Relaxed structures: Mg2HfTiN4

The Ti and Hf atoms of Mg2HfTiN4 were arranged in different patterns on the sites that they share. All patterns used one cell of 24 atoms with 6 of these sites, and the atoms and the lattice relaxed.

Mg2HfTiN4 (P-1), P2/m order, relaxed in HSE06 (VASP) (doubtful: the cells may differ in a second way, such as a distortion that only some of them made, so their differences needn't come from the stated change):
{"group": "P-1", "cell": {"a": 3.09, "b": 5.341, "c": 5.341, "alpha": 109.43, "beta": 90.01, "gamma": 90.02}, "sites": [["Hf", "1e", 0.5, 0.5, 0], ["Mg", "1a", 0, 0, 0], ["Mg", "1f", 0.5, 0, 0.5], ["N", "2i", 0.0001, 0.7341, 0.2531], ["N", "2i", 0.5, 0.2696, 0.2645], ["Ti", "1g", 0, 0.5, 0.5]]}

Mg2HfTiN4 (P-1), P2/m order, relaxed in PBEsol (VASP) (doubtful: the cells may differ in a second way, such as a distortion that only some of them made, so their differences needn't come from the stated change):
{"group": "P-1", "cell": {"a": 3.089, "b": 5.339, "c": 5.342, "alpha": 109.48, "beta": 90.03, "gamma": 90.02}, "sites": [["Hf", "1e", 0.5, 0.5, 0], ["Mg", "1a", 0, 0, 0], ["Mg", "1f", 0.5, 0, 0.5], ["N", "2i", 0.0002, 0.7352, 0.253], ["N", "2i", 0.4999, 0.269, 0.2639], ["Ti", "1g", 0, 0.5, 0.5]]}

Mg2HfTiN4 (P-1), P2/m order, relaxed in r2SCAN (VASP) (doubtful: the cells may differ in a second way, such as a distortion that only some of them made, so their differences needn't come from the stated change):
{"group": "P-1", "cell": {"a": 3.099, "b": 5.352, "c": 5.358, "alpha": 109.48, "beta": 90.02, "gamma": 90.02}, "sites": [["Hf", "1e", 0.5, 0.5, 0], ["Mg", "1a", 0, 0, 0], ["Mg", "1f", 0.5, 0, 0.5], ["N", "2i", 0.0002, 0.7357, 0.2526], ["N", "2i", 0.4999, 0.268, 0.2631], ["Ti", "1g", 0, 0.5, 0.5]]}

Mg2HfTiN4 (P-1), P-1 order, relaxed in PBEsol (VASP) (doubtful: the cells may differ in a second way, such as a distortion that only some of them made, so their differences needn't come from the stated change):
{"group": "P-1", "cell": {"a": 6.168, "b": 6.175, "c": 6.893, "alpha": 77.04, "beta": 77.13, "gamma": 89.99}, "sites": [["Hf", "1a", 0, 0, 0], ["Hf", "2i", 0.333, 0.8312, 0.6652], ["Mg", "1d", 0.5, 0, 0], ["Mg", "1e", 0.5, 0.5, 0], ["Mg", "2i", 0.1662, 0.6643, 0.3325], ["Mg", "2i", 0.167, 0.1716, 0.3339], ["N", "2i", 0.0916, 0.5731, 0.6791], ["N", "2i", 0.094, 0.0881, 0.6691], ["N", "2i", 0.2391, 0.7441, 0.9954], ["N", "2i", 0.2417, 0.2596, 0.9897], ["N", "2i", 0.425, 0.421, 0.3463], ["N", "2i", 0.4276, 0.911, 0.3348], ["Ti", "1c", 0, 0.5, 0], ["Ti", "2i", 0.3339, 0.3379, 0.6684]]}

Mg2HfTiN4 (P-1), P-1 order, relaxed in r2SCAN (VASP) (doubtful: the cells may differ in a second way, such as a distortion that only some of them made, so their differences needn't come from the stated change):
{"group": "P-1", "cell": {"a": 6.184, "b": 6.194, "c": 6.912, "alpha": 77.04, "beta": 77.18, "gamma": 90.0}, "sites": [["Hf", "1a", 0, 0, 0], ["Hf", "2i", 0.3328, 0.8313, 0.6652], ["Mg", "1d", 0.5, 0, 0], ["Mg", "1e", 0.5, 0.5, 0], ["Mg", "2i", 0.1663, 0.6642, 0.3321], ["Mg", "2i", 0.1669, 0.1716, 0.3343], ["N", "2i", 0.0911, 0.5737, 0.6787], ["N", "2i", 0.0936, 0.0878, 0.669], ["N", "2i", 0.2396, 0.7445, 0.9953], ["N", "2i", 0.2421, 0.2591, 0.9902], ["N", "2i", 0.4247, 0.4207, 0.3458], ["N", "2i", 0.4273, 0.9112, 0.3348], ["Ti", "1c", 0, 0.5, 0], ["Ti", "2i", 0.3341, 0.3377, 0.6683]]}

Mg2HfTiN4 (P1), relaxed in PBEsol (VASP) (doubtful: the cells may differ in a second way, such as a distortion that only some of them made, so their differences needn't come from the stated change):
24
Lattice="-1.7862 3.0882 5.0428 -5.3553 -3.0979 -0.0006 3.5684 -3.0773 5.0365" pbc="T T T"
Mg -5.268 -3.079 0.03
N -4.379 -1.538 1.394
N -1.72 0.057 1.366
Hf -0.89 -1.528 2.526
Ti -3.635 -0.107 2.524
Ti -0.942 1.491 2.53
Ti -3.589 -3.085 2.563
N -2.657 -4.586 3.718
N 0.045 -3.09 3.747
N -2.692 -1.532 3.683
N -5.25 -0.02 3.691
N 0.069 0.041 3.684
N -2.549 1.543 3.711
Mg -4.429 -1.522 5.029
Mg -1.75 0.021 5.024
Mg -1.75 -3.102 5.059
Mg 0.943 -1.552 5.068
Mg -4.399 1.534 5.062
N -3.505 -3.146 6.387
N -0.837 -1.58 6.373
N -3.543 0.01 6.364
N -0.815 1.605 6.393
Hf -2.646 -1.554 7.554
Hf 0.048 -0.016 7.573

Mg2HfTiN4 (P1), relaxed in r2SCAN (VASP) (doubtful: the cells may differ in a second way, such as a distortion that only some of them made, so their differences needn't come from the stated change):
24
Lattice="-1.7907 3.0971 5.0524 -5.3703 -3.107 -0.001 3.5797 -3.0879 5.0479" pbc="T T T"
N -4.394 -1.543 1.391
N -1.726 0.054 1.366
Hf -0.889 -1.533 2.533
Ti -3.64 -0.106 2.532
Ti -0.939 1.495 2.536
Ti -3.592 -3.098 2.563
N -2.661 -4.602 3.728
N -2.697 -1.535 3.694
N -5.267 -0.018 3.702
N 0.067 0.041 3.696
N -2.559 1.547 3.721
N 0.047 -3.1 3.755
Mg -4.442 -1.526 5.036
Mg -1.757 0.022 5.033
Mg -1.754 -3.113 5.07
Mg 0.948 -1.558 5.08
Mg -7.075 0.006 5.083
Mg -4.415 1.538 5.073
N -3.515 -3.153 6.397
N -0.84 -1.581 6.382
N -3.553 0.01 6.377
N -0.819 1.609 6.403
Hf -2.65 -1.561 7.569
Hf 0.051 -0.018 7.588
